Relaxed structures: InGa2Al3N6

One point defect at a time was put into InGa2Al3N6: N vacancy (site 4 of 6); In-on-Al antisite (site 2 of 3); Al vacancy (site 3 of 3). The perfect cell has 36 atoms. Its lattice was held, and the atoms relaxed.

InGa2Al3N6 (P3m1), relaxed in PBE (VASP):
{"group": "P3m1", "cell": {"a": 3.225, "c": 15.798}, "sites": [["Al", "1b", "1/3", "2/3", 0.846], ["Al", "1c", "2/3", "1/3", 0.0028], ["Al", "1c", "2/3", "1/3", 0.3264], ["Ga", "1b", "1/3", "2/3", 0.1642], ["Ga", "1b", "1/3", "2/3", 0.4877], ["In", "1c", "2/3", "1/3", 0.6678], ["N", "1b", "1/3", "2/3", 0.039], ["N", "1b", "1/3", "2/3", 0.3623], ["N", "1b", "1/3", "2/3", 0.7268], ["N", "1c", "2/3", "1/3", 0.2059], ["N", "1c", "2/3", "1/3", 0.5286], ["N", "1c", "2/3", "1/3", 0.8825]]}

A neutral N vacancy (site 4 of 6) in InGa2Al3N6 (P3m1), 36-atom cell, relaxed in PBE (VASP):
{"group": "P31m", "cell": {"a": 5.587, "c": 15.798}, "sites": [["Al", "1a", 0, 0, 0.6733], ["Al", "1a", 0, 0, 0.9969], ["Al", "2b", "1/3", "2/3", 0.6716], ["Al", "2b", "1/3", "2/3", 0.9982], ["Al", "3c", 0, 0.3299, 0.1557], ["Ga", "3c", 0, 0.3276, 0.5096], ["Ga", "3c", 0, 0.334, 0.8354], ["In", "1a", 0, 0, 0.3443], ["In", "2b", "1/3", "2/3", 0.3311], ["N", "1a", 0, 0, 0.1169], ["N", "1a", 0, 0, 0.7938], ["N", "2b", "1/3", "2/3", 0.119], ["N", "2b", "1/3", "2/3", 0.4706], ["N", "2b", "1/3", "2/3", 0.7924], ["N", "3c", 0, 0.3239, 0.2751], ["N", "3c", 0, 0.3309, 0.636], ["N", "3c", 0, 0.3341, 0.9608]]}

A neutral In-on-Al antisite (site 2 of 3) in InGa2Al3N6 (P3m1), 36-atom cell, relaxed in PBE (VASP):
{"group": "P31m", "cell": {"a": 5.587, "c": 15.798}, "sites": [["Al", "1a", 0, 0, 0.9972], ["Al", "2b", "1/3", "2/3", 0.6732], ["Al", "2b", "1/3", "2/3", 0.9998], ["Al", "3c", 0, 0.3314, 0.1542], ["Ga", "3c", 0, 0.3384, 0.8393], ["Ga", "3c", 0, 0.3411, 0.5089], ["In", "1a", 0, 0, 0.3344], ["In", "1a", 0, 0, 0.6717], ["In", "2b", "1/3", "2/3", 0.3288], ["N", "1a", 0, 0, 0.117], ["N", "1a", 0, 0, 0.474], ["N", "1a", 0, 0, 0.8071], ["N", "2b", "1/3", "2/3", 0.1193], ["N", "2b", "1/3", "2/3", 0.4664], ["N", "2b", "1/3", "2/3", 0.7945], ["N", "3c", 0, 0.3289, 0.2726], ["N", "3c", 0, 0.3366, 0.9637], ["N", "3c", 0, 0.3687, 0.6327]]}

A neutral Al vacancy (site 3 of 3) in InGa2Al3N6 (P3m1), 36-atom cell, spin-polarized, relaxed in PBE (VASP):
{"group": "P31m", "cell": {"a": 5.587, "c": 15.798}, "sites": [["Al", "1a", 0, 0, 0.6744], ["Al", "2b", "1/3", "2/3", 0.6723], ["Al", "2b", "1/3", "2/3", 0.9999], ["Al", "3c", 0, 0.3376, 0.1543], ["Ga", "3c", 0, 0.3319, 0.5123], ["Ga", "3c", 0, 0.3359, 0.8351], ["In", "1a", 0, 0, 0.3315], ["In", "2b", "1/3", "2/3", 0.3339], ["N", "1a", 0, 0, 0.132], ["N", "1a", 0, 0, 0.47], ["N", "1a", 0, 0, 0.7956], ["N", "2b", "1/3", "2/3", 0.1193], ["N", "2b", "1/3", "2/3", 0.4717], ["N", "2b", "1/3", "2/3", 0.7909], ["N", "3c", 0, 0.3319, 0.6366], ["N", "3c", 0, 0.3358, 0.274], ["N", "3c", 0, 0.3897, 0.9555]]}
